Relaxed structures: HfN

In HfN, every Hf atom was replaced by Sc, Ti or Zr. Each began in the structure of HfN, and the atoms and the lattice relaxed within its symmetry.

HfN (Fm-3m), relaxed in PBE (VASP):
{"group": "Fm-3m", "cell": {"a": 4.534}, "sites": [["Hf", "4a", 0, 0, 0], ["N", "4b", 0, 0, 0.5]]}

HfN (Fm-3m), relaxed in AM05 (Quantum ESPRESSO):
{"group": "Fm-3m", "cell": {"a": 4.499}, "sites": [["Hf", "4a", 0, 0, 0], ["N", "4b", 0, 0, 0.5]]}

TiN (Fm-3m), relaxed in PBE (VASP):
{"group": "Fm-3m", "cell": {"a": 4.249}, "sites": [["N", "4b", 0, 0, 0.5], ["Ti", "4a", 0, 0, 0]]}

ZrN (Fm-3m), relaxed in PBE (VASP):
{"group": "Fm-3m", "cell": {"a": 4.596}, "sites": [["N", "4b", 0, 0, 0.5], ["Zr", "4a", 0, 0, 0]]}

ZrN (Fm-3m), relaxed in AM05 (Quantum ESPRESSO):
{"group": "Fm-3m", "cell": {"a": 4.556}, "sites": [["N", "4b", 0, 0, 0.5], ["Zr", "4a", 0, 0, 0]]}

TiN (Fm-3m), held on the lattice of HfN, relaxed in PBE (VASP):
{"group": "Fm-3m", "cell": {"a": 4.534}, "sites": [["N", "4b", 0, 0, 0.5], ["Ti", "4a", 0, 0, 0]]}
